Crystal record: BaCaF4 (Cmc21)

This crystal was derived from BaMgF4 (Cmc21) by replacing Mg by Ca.

How was it computed?
The geometry is from r2SCAN (500 eV cutoff) under symmetry constraints. Single-point runs followed with the hybrid HSE06 and the hybrid DD-PBE0+SOC. Values from PBEsol follow a separate relaxation.

Computing times, on virtual CPUs of a shared Intel Xeon server
Method | k-points | One run
r2SCAN | 6×6×4 | 6.4 min on 2 CPUs
PBEsol | 6×6×4 | 2.7 min on 1 CPU
HSE06 | 4×4×3 | 2.1 min on 2 CPUs
DD-PBE0+SOC | 4×4×3 | 13 min on 6 CPUs
One run is the wall time to compute the 12-atom cell from scratch, at fixed geometry with those k-points, plus any analysis of its bands, orbitals and charges, which differs between methods. One run of DD-PBE0+SOC leaves out the run for its permittivity.

DD-PBE0 is a dielectric-dependent global hybrid on PBE, whose share of exact exchange is 1/ε∞. By the cell's electronic permittivity in r2SCAN, 1/ε∞ is 45.9%.

Where are the atoms?
The crystal is orthorhombic (Cmc21). Its primitive cell in POSCAR format:
BaCaF4
1.0
2.1919 -8.0704 0
2.1919 8.0704 0
0 0 5.9711
F Ca Ba
8 2 2
Direct
0.9058 0.0942 0.0536
0.0942 0.9058 0.5536
0.7023 0.2977 0.733
0.2977 0.7023 0.233
0.6758 0.3242 0.2447
0.3242 0.6758 0.7447
0.5446 0.4554 0.8921
0.4554 0.5446 0.3921
0.5836 0.4164 0.525
0.4164 0.5836 0.025
0.8296 0.1704 0.4732
0.1704 0.8296 0.9732

Ca has 6 F at 2.21 to 2.28 Å.

What does the calculation predict?
Property | Method and value
Band gap (eV) | r2SCAN gives 7.14, HSE06 gives 8.47, PBEsol gives 6.47, DD-PBE0+SOC gives 11.53
Formation energy (eV/atom) | r2SCAN gives −4.143, PBEsol gives −3.865
Volume per atom (Å³) | r2SCAN gives 17.60, PBEsol gives 17.37
Mean static permittivity | r2SCAN gives 9.3, PBEsol gives 10.3
Bulk modulus (GPa) | PBEsol gives 47
Harmonic-mean electron mass (m_e) | r2SCAN gives 0.662, PBEsol gives 0.622

In r2SCAN the gap is direct; the valence edge is mainly F p.

What is known of its stability?
At 0 K, r2SCAN finds no imaginary vibration at the zone centre.